Relaxed structures: LaYO3

In LaYO3, one O atom in 18 (next to 4 Y) was replaced by N, P or Cl. All runs used one cell of 30 atoms, in which the atoms and the lattice relaxed.

LaYO3 (P-3m1), relaxed in LDA:
{"group": "P-3m1", "cell": {"a": 3.752, "c": 11.666}, "sites": [["La", "2d", "1/3", "2/3", 0.1357], ["O", "2c", 0, 0, 0.2641], ["O", "2d", "1/3", "2/3", 0.4279], ["O", "2d", "1/3", "2/3", 0.9257], ["Y", "2d", "1/3", "2/3", 0.6181]]}

N substituting for O (next to 4 Y) in LaYO3 (P-3m1), 1 in 18, spin-polarized, relaxed in LDA:
{"group": "P31m", "cell": {"a": 6.516, "c": 11.666}, "sites": [["La", "1a", 0, 0, 0.8638], ["La", "2b", "1/3", "2/3", 0.8657], ["La", "3c", 0, 0.3327, 0.1357], ["N", "1a", 0, 0, 0.5751], ["O", "1a", 0, 0, 0.0743], ["O", "2b", "1/3", "2/3", 0.0751], ["O", "2b", "1/3", "2/3", 0.5707], ["O", "3c", 0, 0.334, 0.9263], ["O", "3c", 0, 0.3349, 0.4258], ["O", "3c", 0, 0.6668, 0.2634], ["O", "3c", 0, 0.6687, 0.7387], ["Y", "1a", 0, 0, 0.3829], ["Y", "2b", "1/3", "2/3", 0.3805], ["Y", "3c", 0, 0.3389, 0.6167]]}

P substituting for O (next to 4 Y) in LaYO3 (P-3m1), 1 in 18, spin-polarized, relaxed in LDA:
{"group": "P31m", "cell": {"a": 6.627, "c": 11.82}, "sites": [["La", "1a", 0, 0, 0.1329], ["La", "2b", "1/3", "2/3", 0.1263], ["La", "3c", 0, 0.6698, 0.8653], ["O", "1a", 0, 0, 0.9221], ["O", "2b", "1/3", "2/3", 0.4425], ["O", "2b", "1/3", "2/3", 0.9202], ["O", "3c", 0, 0.3273, 0.7399], ["O", "3c", 0, 0.3779, 0.2518], ["O", "3c", 0, 0.6611, 0.5815], ["O", "3c", 0, 0.6754, 0.0688], ["P", "1a", 0, 0, 0.3956], ["Y", "1a", 0, 0, 0.6269], ["Y", "2b", "1/3", "2/3", 0.6299], ["Y", "3c", 0, 0.6073, 0.3877]]}

Cl substituting for O (next to 4 Y) in LaYO3 (P-3m1), 1 in 18, relaxed in LDA:
{"group": "P31m", "cell": {"a": 6.611, "c": 11.704}, "sites": [["Cl", "1a", 0, 0, 0.3997], ["La", "1a", 0, 0, 0.137], ["La", "2b", "1/3", "2/3", 0.1279], ["La", "3c", 0, 0.6694, 0.8654], ["O", "1a", 0, 0, 0.9254], ["O", "2b", "1/3", "2/3", 0.4363], ["O", "2b", "1/3", "2/3", 0.9222], ["O", "3c", 0, 0.3238, 0.7397], ["O", "3c", 0, 0.3596, 0.2593], ["O", "3c", 0, 0.664, 0.5772], ["O", "3c", 0, 0.6719, 0.0723], ["Y", "1a", 0, 0, 0.6289], ["Y", "2b", "1/3", "2/3", 0.6243], ["Y", "3c", 0, 0.6138, 0.382]]}
